Triclinic ScBr2Cl from first principles

This crystal was derived from ScBr3 (R-3) by replacing 33.3% of the Br by Cl in an ordered pattern.

r2SCAN+D3(BJ): meta-GGA DFT (our DFT code), gave the structure
G0W0@HSE06: many-body GW (VASP), at the r2SCAN+D3(BJ) geometry

Computing times, on virtual CPUs of a shared AMD EPYC server
Method | k-points | One run
r2SCAN+D3(BJ) (our DFT code) | 5×5×5 | 81 s on 1 CPU
r2SCAN (VASP) | 5×5×5 | not given
HSE06+D3 (VASP) | 2×2×2 | not given
G0W0@HSE06 (VASP) | 2×2×2 | not given
evGW@r2SCAN (VASP) | 2×2×2 | not given
One run is the wall time to compute the 8-atom cell from scratch, at fixed geometry with those k-points, plus any analysis of its bands, orbitals and charges, which differs between methods. Semilocal runs correct the energies, forces and stresses of HSE06+D3 (VASP) for a coarse k-mesh, and a single run's time leaves them out.

The G0W0@HSE06 gap is rough, as its basis and k-mesh aren't fully converged. The formation energy's elemental references include the Br2 molecule.

{"space_group": "P1 (No. 1)", "abc_angstrom": [6.521, 6.582, 7.26], "angles": [63.07, 89.86, 60.34], "sites": [["Sc", "1a", 0.8346, 0.3314, 0.5006], ["Sc", "1a", 0.1702, 0.6603, 0.4989], ["Br", "1a", 0.2325, 0.8334, 0.7462], ["Br", "1a", 0.7688, 0.1585, 0.255], ["Cl", "1a", 0.5732, 0.2138, 0.721], ["Br", "1a", 0.4219, 0.8139, 0.2492], ["Br", "1a", 0.9329, 0.4824, 0.7512], ["Cl", "1a", 0.066, 0.5065, 0.2779]]}

Property | Method and value
Band gap (eV) | r2SCAN+D3(BJ) gives 3.42, G0W0@HSE06 gives 6.00
Formation energy (eV/atom) | r2SCAN+D3(BJ) gives −2.286
Volume per atom (Å³) | r2SCAN+D3(BJ) gives 28.91

In r2SCAN+D3(BJ) the gap is indirect; the valence edge is mainly Br p; the conduction edge is mainly Sc d. evGW@r2SCAN tends to overestimate gaps. The self-consistent evGW@r2SCAN in the program VASP gives a band gap of 6.94 eV.

At 0 K, r2SCAN+D3(BJ) finds no imaginary vibration at the zone centre. Its r2SCAN+D3(BJ) energy of mixing from ScBr3 and ScCl3 in the R-3 structure is +3 meV/atom.